Crystal record: Ag2Si3 (P63/mmc)

This crystal was modelled from Au2Ge3 (P63/mmc) by replacing Au by Ag, then replacing Ge by Si.

Method
Structure relaxed by PBEsol in our DFT code. Relaxed separately: the machine-learned potential PET-OMAD-S.

Computing times, on virtual CPUs of a shared AMD EPYC server
Method | k-points | One run
PBEsol (our DFT code) | 9×9×3 | 21 s on 1 CPU
PET-OMAD-S | n/a | under 1 s on 1 CPU
One run is the wall time to compute the 10-atom cell from scratch, at fixed geometry with those k-points, plus any analysis of its bands, orbitals and charges, which differs between methods.

The cell's proportions changed by 23% as it relaxed. A machine-learned potential finds that this structure, once disturbed, distorts and gains at least 108 meV per atom. PBEsol: This metal's shear constants change too much with the k-mesh or smearing to give. The density of states is a broadened average over interpolated bands, and can be 20% or more from the value at the Fermi level itself.

Properties
Property | PBEsol | PET-OMAD-S
Formation energy (eV/atom) | 0.336 | 0.335
Volume per atom (Å³) | 17.89 | 17.84
Bulk modulus (GPa) | 86 | n/a
Density of states at E_F (states/eV per atom) | 0.36 | n/a
Highest phonon at Γ (cm⁻¹) | 432 | 423

It has no band gap in PBEsol, and the states at the Fermi level are mainly Si p. r2SCAN in our DFT code has no result, as it relaxes the parent to another structure. r2SCAN in the program VASP has no result, as it relaxes the parent to another structure.

Stability
At 0 K, PBEsol finds no imaginary vibration at the zone centre, though PET-OMAD-S finds almost no stiffness against one strain. In PBEsol it is unstable against its elements.

Structure
data_Ag2Si3
_symmetry_space_group_name_H-M 'P63/mmc'
_symmetry_Int_Tables_number 194
_cell_length_a 3.757
_cell_length_b 3.757
_cell_length_c 14.632
_cell_angle_alpha 90
_cell_angle_beta 90
_cell_angle_gamma 120
loop_
_atom_site_label
_atom_site_fract_x
_atom_site_fract_y
_atom_site_fract_z
Si1 0 0 0.25
Si2 0.6667 0.3333 0.0342
Ag1 0.3333 0.6667 0.1525